Relaxed structures: SnGe4SeTe4

One point defect at a time was put into SnGe4SeTe4: Te vacancy (site 1 of 4); Te vacancy (site 4 of 4). The perfect cell has 30 atoms. Its lattice was held, and the atoms relaxed.

SnGe4SeTe4 (Cm), relaxed in rev-vdW-DF2 (VASP):
{"group": "Cm", "cell": {"a": 7.305, "b": 4.217, "c": 18.132, "beta": 97.72}, "sites": [["Ge", "2a", 0.0021, 0, 0.0057], ["Ge", "2a", 0.1024, 0.5, 0.8069], ["Ge", "2a", 0.2027, 0, 0.6078], ["Ge", "2a", 0.3029, 0.5, 0.4081], ["Se", "2a", 0.1001, 0, 0.301], ["Sn", "2a", 0.4059, 0, 0.2181], ["Te", "2a", 0.1963, 0.5, 0.0891], ["Te", "2a", 0.2967, 0, 0.8905], ["Te", "2a", 0.397, 0.5, 0.6915], ["Te", "2a", 0.4973, 0, 0.4918]]}

A neutral Te vacancy (site 1 of 4) in SnGe4SeTe4 (Cm), 30-atom cell, relaxed in rev-vdW-DF2 (VASP):
29
Lattice="-6.3261 -3.6524 0 6.3261 -3.6524 0 2.1087 1.2175 17.9678" pbc="T T T"
Ge -2.139 -3.661 0.112
Ge 2.096 -3.66 0.135
Ge -0.023 -0.022 0.112
Te -4.228 -2.442 1.629
Te -0.012 -2.441 1.629
Te 4.197 -2.447 1.629
Sn -0.02 -4.881 3.963
Sn -2.128 -1.234 3.988
Sn 2.085 -1.226 3.988
Se 2.079 -3.669 5.449
Se -2.126 -3.665 5.506
Se 6.306 -3.661 5.506
Ge 1.886 -5.952 7.442
Ge 0.006 -2.695 7.442
Ge 4.584 -2.224 7.519
Te 4.231 -4.837 8.714
Te 2.144 -1.222 8.714
Ge -2.136 -3.621 10.813
Ge 2.157 -3.624 10.816
Ge 0.013 -0.039 10.813
Te 4.218 -2.435 12.341
Te -4.192 -2.429 12.351
Te 0.018 -2.416 12.351
Ge -0.002 -4.871 14.468
Ge 4.199 -4.872 14.467
Ge 2.097 -1.232 14.467
Te -2.108 -3.653 15.981
Te 2.102 -3.656 15.975
Te 6.326 -3.651 15.981

A neutral Te vacancy (site 4 of 4) in SnGe4SeTe4 (Cm), 30-atom cell, spin-polarized, relaxed in rev-vdW-DF2 (VASP) (doubtful: the result may have an error that comes from the set-up or the analysis):
29
Lattice="-6.3261 -3.6524 0 6.3261 -3.6524 0 2.1087 1.2175 17.9678" pbc="T T T"
Ge 2.278 -3.757 0.108
Ge -1.76 -3.147 0.288
Ge -0.285 -0.572 0.287
Te -4.165 -2.521 1.539
Te 4.301 -2.428 1.548
Sn -2.108 -1.217 3.714
Sn 0.027 -4.835 3.895
Sn 2.094 -1.255 3.9
Se -2.191 -3.739 5.37
Se 2.234 -3.713 5.411
Se 6.368 -3.527 5.373
Ge 2.065 -6.084 7.291
Ge 4.168 -2.408 7.29
Ge -0.026 -2.423 7.356
Te 4.217 -4.863 8.847
Te -0.014 -4.846 8.849
Te 2.075 -1.218 8.844
Ge -2.158 -3.612 10.941
Ge 2.043 -3.636 10.928
Ge 6.245 -3.633 10.928
Te 2.071 -6.058 12.464
Te -0.056 -2.419 12.472
Te 4.169 -2.407 12.454
Ge 4.021 -4.903 14.522
Ge -0.091 -4.702 14.534
Ge 2.182 -1.267 14.525
Te -2.186 -3.614 16.073
Te 2.038 -3.618 16.074
Te 6.261 -3.612 16.082
